Relaxed structures: Ti2MoAu

In Ti2MoAu, every Ti atom was replaced by V, Zr or Nb. Each began in the structure of Ti2MoAu, and the atoms and the lattice relaxed within its symmetry.

Ti2MoAu (P4/mmm), relaxed in AM05 (VASP):
{"group": "P4/mmm", "cell": {"a": 3.205, "c": 6.152}, "sites": [["Au", "1d", 0.5, 0.5, 0.5], ["Mo", "1c", 0.5, 0.5, 0], ["Ti", "2g", 0, 0, 0.2322]]}

Ti2MoAu (P4/mmm), relaxed in OFR2 (VASP):
{"group": "P4/mmm", "cell": {"a": 3.219, "c": 6.171}, "sites": [["Au", "1d", 0.5, 0.5, 0.5], ["Mo", "1c", 0.5, 0.5, 0], ["Ti", "2g", 0, 0, 0.2329]]}

Ti2MoAu (P4/mmm), relaxed in TPSS (VASP):
{"group": "P4/mmm", "cell": {"a": 3.229, "c": 6.196}, "sites": [["Au", "1d", 0.5, 0.5, 0.5], ["Mo", "1c", 0.5, 0.5, 0], ["Ti", "2g", 0, 0, 0.2323]]}

Ti2MoAu (P4/mmm), relaxed in HSE06 (our DFT code):
{"group": "P4/mmm", "cell": {"a": 3.217, "c": 6.253}, "sites": [["Au", "1d", 0.5, 0.5, 0.5], ["Mo", "1c", 0.5, 0.5, 0], ["Ti", "2g", 0, 0, 0.228]]}

Ti2MoAu (P4/mmm), relaxed in vdW-DF-cx (SIESTA):
{"group": "P4/mmm", "cell": {"a": 3.209, "c": 6.219}, "sites": [["Au", "1d", 0.5, 0.5, 0.5], ["Mo", "1c", 0.5, 0.5, 0], ["Ti", "2g", 0, 0, 0.2311]]}

V2MoAu (P4/mmm), relaxed in AM05 (VASP):
{"group": "P4/mmm", "cell": {"a": 3.121, "c": 5.955}, "sites": [["Au", "1d", 0.5, 0.5, 0.5], ["Mo", "1c", 0.5, 0.5, 0], ["V", "2g", 0, 0, 0.2272]]}

V2MoAu (P4/mmm), relaxed in TPSS (VASP):
{"group": "P4/mmm", "cell": {"a": 3.145, "c": 6.008}, "sites": [["Au", "1d", 0.5, 0.5, 0.5], ["Mo", "1c", 0.5, 0.5, 0], ["V", "2g", 0, 0, 0.2275]]}

V2MoAu (P4/mmm), relaxed in vdW-DF-cx (SIESTA):
{"group": "P4/mmm", "cell": {"a": 3.13, "c": 6.013}, "sites": [["Au", "1d", 0.5, 0.5, 0.5], ["Mo", "1c", 0.5, 0.5, 0], ["V", "2g", 0, 0, 0.2263]]}

Zr2MoAu (P4/mmm), relaxed in AM05 (VASP):
{"group": "P4/mmm", "cell": {"a": 3.38, "c": 6.504}, "sites": [["Au", "1d", 0.5, 0.5, 0.5], ["Mo", "1c", 0.5, 0.5, 0], ["Zr", "2g", 0, 0, 0.2362]]}

Zr2MoAu (P4/mmm), relaxed in OFR2 (VASP):
{"group": "P4/mmm", "cell": {"a": 3.393, "c": 6.538}, "sites": [["Au", "1d", 0.5, 0.5, 0.5], ["Mo", "1c", 0.5, 0.5, 0], ["Zr", "2g", 0, 0, 0.2362]]}

Zr2MoAu (P4/mmm), relaxed in TPSS (VASP):
{"group": "P4/mmm", "cell": {"a": 3.408, "c": 6.564}, "sites": [["Au", "1d", 0.5, 0.5, 0.5], ["Mo", "1c", 0.5, 0.5, 0], ["Zr", "2g", 0, 0, 0.2359]]}

Zr2MoAu (P4/mmm), relaxed in HSE06 (our DFT code):
{"group": "P4/mmm", "cell": {"a": 3.403, "c": 6.61}, "sites": [["Au", "1d", 0.5, 0.5, 0.5], ["Mo", "1c", 0.5, 0.5, 0], ["Zr", "2g", 0, 0, 0.232]]}

Zr2MoAu (P4/mmm), relaxed in vdW-DF-cx (SIESTA):
{"group": "P4/mmm", "cell": {"a": 3.379, "c": 6.546}, "sites": [["Au", "1d", 0.5, 0.5, 0.5], ["Mo", "1c", 0.5, 0.5, 0], ["Zr", "2g", 0, 0, 0.2358]]}

Nb2MoAu (P4/mmm), relaxed in PBEsol (our DFT code):
{"group": "P4/mmm", "cell": {"a": 3.289, "c": 6.228}, "sites": [["Au", "1d", 0.5, 0.5, 0.5], ["Mo", "1c", 0.5, 0.5, 0], ["Nb", "2g", 0, 0, 0.2346]]}

Nb2MoAu (P4/mmm), relaxed in AM05 (VASP):
{"group": "P4/mmm", "cell": {"a": 3.283, "c": 6.216}, "sites": [["Au", "1d", 0.5, 0.5, 0.5], ["Mo", "1c", 0.5, 0.5, 0], ["Nb", "2g", 0, 0, 0.2349]]}

Nb2MoAu (P4/mmm), relaxed in TPSS (VASP):
{"group": "P4/mmm", "cell": {"a": 3.318, "c": 6.297}, "sites": [["Au", "1d", 0.5, 0.5, 0.5], ["Mo", "1c", 0.5, 0.5, 0], ["Nb", "2g", 0, 0, 0.2353]]}

Nb2MoAu (P4/mmm), relaxed in HSE06 (our DFT code):
{"group": "P4/mmm", "cell": {"a": 3.293, "c": 6.301}, "sites": [["Au", "1d", 0.5, 0.5, 0.5], ["Mo", "1c", 0.5, 0.5, 0], ["Nb", "2g", 0, 0, 0.2314]]}

Nb2MoAu (P4/mmm), relaxed in vdW-DF-cx (SIESTA):
{"group": "P4/mmm", "cell": {"a": 3.285, "c": 6.289}, "sites": [["Au", "1d", 0.5, 0.5, 0.5], ["Mo", "1c", 0.5, 0.5, 0], ["Nb", "2g", 0, 0, 0.2336]]}

V2MoAu (P4/mmm), held on the lattice of Ti2MoAu, relaxed in r2SCAN (our DFT code):
{"group": "P4/mmm", "cell": {"a": 3.233, "c": 6.215}, "sites": [["Au", "1d", 0.5, 0.5, 0.5], ["Mo", "1c", 0.5, 0.5, 0], ["V", "2g", 0, 0, 0.222]]}

V2MoAu (P4/mmm), held on the lattice of Ti2MoAu, relaxed in PBEsol (our DFT code):
{"group": "P4/mmm", "cell": {"a": 3.207, "c": 6.162}, "sites": [["Au", "1d", 0.5, 0.5, 0.5], ["Mo", "1c", 0.5, 0.5, 0], ["V", "2g", 0, 0, 0.2227]]}

V2MoAu (P4/mmm), held on the lattice of Ti2MoAu, relaxed in AM05 (VASP):
{"group": "P4/mmm", "cell": {"a": 3.205, "c": 6.152}, "sites": [["Au", "1d", 0.5, 0.5, 0.5], ["Mo", "1c", 0.5, 0.5, 0], ["V", "2g", 0, 0, 0.2232]]}

V2MoAu (P4/mmm), held on the lattice of Ti2MoAu, relaxed in TPSS (VASP):
{"group": "P4/mmm", "cell": {"a": 3.229, "c": 6.196}, "sites": [["Au", "1d", 0.5, 0.5, 0.5], ["Mo", "1c", 0.5, 0.5, 0], ["V", "2g", 0, 0, 0.2234]]}

V2MoAu (P4/mmm), held on the lattice of Ti2MoAu, relaxed in HSE06 (our DFT code):
{"group": "P4/mmm", "cell": {"a": 3.217, "c": 6.253}, "sites": [["Au", "1d", 0.5, 0.5, 0.5], ["Mo", "1c", 0.5, 0.5, 0], ["V", "2g", 0, 0, 0.2181]]}

V2MoAu (P4/mmm), held on the lattice of Ti2MoAu, relaxed in vdW-DF-cx (SIESTA):
{"group": "P4/mmm", "cell": {"a": 3.208, "c": 6.221}, "sites": [["Au", "1d", 0.5, 0.5, 0.5], ["Mo", "1c", 0.5, 0.5, 0], ["V", "2g", 0, 0, 0.2221]]}
